Relaxed structures: Y2CoAgSb2

The amount of Pt in Y2CoAgSb2 was varied, by putting it in place of one Ag atom in cells of 42 and 24 atoms. In each cell the atoms and the lattice relaxed.

Pt substituting for Ag in Y2CoAgSb2 (R3m), 14.3% Pt, relaxed in PBEsol (VASP):
{"group": "R3", "cell": {"a": 12.028, "c": 22.319}, "sites": [["Ag", "9b", 0.048, 0.2383, 0.5414], ["Ag", "9b", 0.1426, 0.7145, 0.8747], ["Co", "3a", 0, 0, 0.373], ["Co", "9b", 0.0475, 0.2377, 0.0401], ["Co", "9b", 0.1424, 0.7143, 0.3734], ["Pt", "3a", 0, 0, 0.8765], ["Sb", "3a", 0, 0, 0.0049], ["Sb", "3a", 0, 0, 0.4934], ["Sb", "9b", 0.0475, 0.2379, 0.6728], ["Sb", "9b", 0.0477, 0.2382, 0.16], ["Sb", "9b", 0.1433, 0.7153, 0.0061], ["Sb", "9b", 0.1452, 0.7134, 0.494], ["Y", "3a", 0, 0, 0.2577], ["Y", "3a", 0, 0, 0.7465], ["Y", "9b", 0.0467, 0.2347, 0.9231], ["Y", "9b", 0.0485, 0.2387, 0.4114], ["Y", "9b", 0.1425, 0.7142, 0.2578], ["Y", "9b", 0.1431, 0.7143, 0.7446]]}

Pt substituting for Ag in Y2CoAgSb2 (R3m), 25% Pt, relaxed in PBEsol (VASP):
{"group": "R3m", "cell": {"a": 9.081, "c": 22.328}, "sites": [["Ag", "9b", 0.1669, 0.3338, 0.4587], ["Co", "3a", 0, 0, 0.6271], ["Co", "9b", 0.0016, 0.5008, 0.6259], ["Pt", "3a", 0, 0, 0.1232], ["Sb", "3a", 0, 0, 0.507], ["Sb", "3a", 0, 0, 0.9954], ["Sb", "9b", 0.0013, 0.5006, 0.9943], ["Sb", "9b", 0.1687, 0.3373, 0.8397], ["Y", "3a", 0, 0, 0.2533], ["Y", "3a", 0, 0, 0.7424], ["Y", "9b", 0.0043, 0.5022, 0.7435], ["Y", "9b", 0.1672, 0.3343, 0.5885]]}
